YBiO2I2 (P4mm)

The starting structure is a calculated one from the Open Quantum Materials Database.

Method
Our DFT code relaxed the cell in r2SCAN+D3(BJ), with our DFT code's soft PAW datasets, plane waves to 500 eV, Gaussian smearing of 0.02 eV. That geometry also served for G0W0@r2SCAN (VASP). A copy was also relaxed with rVV10 (our DFT code).

Computing times, on virtual CPUs of a shared AMD EPYC server
Method | k-points | One run
r2SCAN+D3(BJ) (our DFT code) | 7×7×3 | 39 s on 1 CPU
r2SCAN+D3(BJ) (VASP) | 7×7×3 | not given
rVV10 (our DFT code) | 7×7×3 | 22 s on 1 CPU
HLE17 (VASP) | 7×7×3 | not given
MS2 (GPAW) | 7×7×3 | not given
DD-PBE0 (VASP) | 4×4×2 | not given
HSE06+D3(BJ) (our DFT code) | 4×4×2 | 71 s on 1 CPU
G0W0@r2SCAN (VASP) | 4×4×2 | not given
evGW@r2SCAN (VASP) | 4×4×2 | not given
G0W0+BSE (VASP) | 9×9×4 | not given
One run is the wall time to compute the 6-atom cell from scratch, at fixed geometry with those k-points, plus any analysis of its bands, orbitals and charges, which differs between methods. One run of DD-PBE0 (VASP) leaves out the run for its permittivity. Semilocal runs correct the energies, forces and stresses of HSE06+D3(BJ) (our DFT code) for a coarse k-mesh, and a single run's time leaves them out. The time of a method with +BSE in its name includes its semilocal bands and screening, but not the run whose gap it borrows.

The G0W0@r2SCAN gap is rough, as its basis and k-mesh aren't fully converged. Spin-orbit coupling is left out of the properties listed below, though the crystal holds Bi and I. The formation energy's elemental references include the I2 molecule.

Structure
The crystal is tetragonal (P4mm). Its primitive cell in fractional coordinates:
a, b, c = 3.955, 3.955, 9.258 Å; α, β, γ = 90°, 90°, 90°
O 0.5 0 0.118
O 0 0.5 0.118
Y 0 0 0.0011
I 0 0 0.4541
I 0.5 0.5 0.8005
Bi 0.5 0.5 0.2503

Bi has 4 I at 3.37 and 4 O at 2.33 Å.

Properties
Property | r2SCAN+D3(BJ) | G0W0@r2SCAN | rVV10
Band gap (eV) | 2.25 | 3.20 | 1.67
Formation energy (eV/atom) | −2.184 | n/a | −2.130
Volume per atom (Å³) | 24.13 | n/a | 24.76
Bulk modulus (GPa) | n/a | n/a | 37
Harmonic-mean electron mass (m_e) | 0.266 | n/a | 0.234
Harmonic-mean hole mass (m_e) | 0.65 | n/a | 0.66

In r2SCAN+D3(BJ) the gap is indirect; the valence edge is mainly I p; the conduction edge is mainly Bi p. evGW@r2SCAN tends to overestimate gaps. The self-consistent evGW@r2SCAN in the program VASP gives a band gap of 3.49 eV. Excitons were added by the Bethe-Salpeter equation (G0W0+BSE, in VASP), on r2SCAN bands moved rigidly to the gap of G0W0@r2SCAN. The equation's k-mesh and limited bands can put its refractive index 5% off, or 10% near the absorption edge. Too narrow a borrowed gap puts the excitons too low by as much, and an index too high. In G0W0+BSE, the mean refractive index at 589 nm is 2.53.

Stability
At 0 K, r2SCAN+D3(BJ) finds no imaginary vibration at the zone centre.